BaSc2Te4 (Cccm)

BaSc2Te4 was derived from BaIn2Te4 (Cccm) by replacing In by Sc.

Method
The geometry is from HSE06 (our DFT code, 420 eV cutoff) under symmetry constraints. Single-point runs followed with r2SCAN+SOC (our DFT code). Values from r2SCAN (our DFT code) and the machine-learned potential PET-OMAD-S follow a separate relaxation.

Computing times, on virtual CPUs of a shared AMD EPYC server
Method | k-points | One run
HSE06 (our DFT code) | 5×5×3 | 49 s on 12 CPUs
r2SCAN (our DFT code) | 5×5×3 | 66 s on 2 CPUs
MS-B86bl (VASP) | 5×5×3 | not given
r2SCAN+SOC (our DFT code) | 5×5×3 | 72 s on 6 CPUs
r2SCANh+SOC (our DFT code) | 3×3×2 | 2.3 min on 16 CPUs
PET-OMAD-S | n/a | 1.6 s on 1 CPU
One run is the wall time to compute the 14-atom cell from scratch, at fixed geometry with those k-points, plus any analysis of its bands, orbitals and charges, which differs between methods.

Structure
The crystal is orthorhombic (Cccm). Its primitive cell in extended XYZ format, in Å:
14
Lattice="3.6878 -6.1126 0 3.6878 6.1126 0 0 0 12.2496" pbc="T T T"
Sc 3.702 -2.875 0
Sc 3.674 2.875 0
Sc 3.702 2.875 6.125
Sc 3.674 -2.875 6.125
Te 1.844 3.056 2.11
Te 1.844 3.056 10.139
Te 1.844 -3.056 4.014
Te 1.844 -3.056 8.235
Te 1.659 -0.977 0
Te 5.717 0.977 0
Te 1.659 0.977 6.125
Te 5.717 -0.977 6.125
Ba 0 0 3.062
Ba 0 0 9.187

Ba has 8 Te at 3.62 to 3.69 Å; Sc has 4 Te at 2.79 to 2.81 Å.

Properties
Method | Band gap (eV) | Formation energy (eV/atom) | Volume per atom (Å³) | Harmonic-mean hole mass (m_e)
HSE06 | 2.36 | −1.483 | 39.45 | n/a
r2SCAN | 1.85 | −1.497 | 39.67 | 1.06
r2SCAN+SOC | 1.78 | n/a | n/a | 1.28
PET-OMAD-S | n/a | −1.207 | 37.09 | n/a

In HSE06 the gap is direct.

Stability
At 0 K, PET-OMAD-S finds a vibration that is very soft or unstable.